Trigonal AcCd2BiO6 from first principles

The starting structure is a calculated one from the Alexandria database (agm004948866).

Method
The geometry is from HSE06 (VASP, 520 eV cutoff) under symmetry constraints. Single-point runs followed with mBJ (VASP). Values from r2SCAN (VASP) and the machine-learned potential MACE-MPA-0 follow a separate relaxation.

Computing times, on virtual CPUs of a shared Intel Xeon server
Method | k-points | One run
HSE06 (VASP) | 3×3×3 | 6.4 min on 8 CPUs
r2SCAN (VASP) | 5×5×5 | 4.8 min on 1 CPU
mBJ (VASP) | 5×5×5 | 6.2 min on 1 CPU
MGGAC (VASP) | 5×5×5 | 4.8 min on 1 CPU
HSEsol (VASP) | 3×3×3 | 6 min on 8 CPUs
MACE-MPA-0 | n/a | under 1 s on 1 CPU
One run is the wall time to compute the 10-atom cell from scratch, at fixed geometry with those k-points, plus any analysis of its bands, orbitals and charges, which differs between methods. Semilocal runs correct the energies, forces and stresses of HSE06 (VASP) and HSEsol (VASP) for a coarse k-mesh, and a single run's time leaves them out.

Spin-orbit coupling is left out of the properties listed below, though the crystal holds Ac and Bi. The HSE06 k-mesh is coarse, which can put its gap about 0.05 eV off.

Structure
The crystal is trigonal (R3). Its primitive cell in fractional coordinates:
a, b, c = 6.17, 6.17, 6.17 Å; α, β, γ = 56.45°, 56.45°, 56.45°
O 0.7398 0.0924 0.3668
O 0.0924 0.3668 0.7398
O 0.3668 0.7398 0.0924
O 0.9276 0.6276 0.1759
O 0.6276 0.1759 0.9276
O 0.1759 0.9276 0.6276
Cd 0.7866 0.7866 0.7866
Cd 0.2946 0.2946 0.2946
Bi 0.9998 0.9998 0.9998
Ac 0.5135 0.5135 0.5135

Ac has 6 O at 2.42 to 2.59 Å; Cd has 6 O at 2.22 to 2.50 Å; Bi has 6 O at 2.10 to 2.12 Å.

Stability
At 0 K, PBEsol in the program VASP finds no imaginary vibration at the zone centre.

Properties
Property | HSE06 | r2SCAN | MACE-MPA-0 | mBJ
Band gap (eV) | 2.28 | 1.21 | n/a | 2.40
Formation energy (eV/atom) | −1.616 | −1.793 | −1.739 | n/a
Volume per atom (Å³) | 15.25 | 15.34 | 15.90 | n/a
Bulk modulus (GPa) | n/a | n/a | 102 | n/a
Harmonic-mean electron mass (m_e) | 0.290 | 0.282 | n/a | 0.434
Harmonic-mean hole mass (m_e) | 2.61 | n/a | n/a | 2.76

In HSE06 the gap is indirect; the conduction edge is mainly O p, Cd s, O s and Bi s.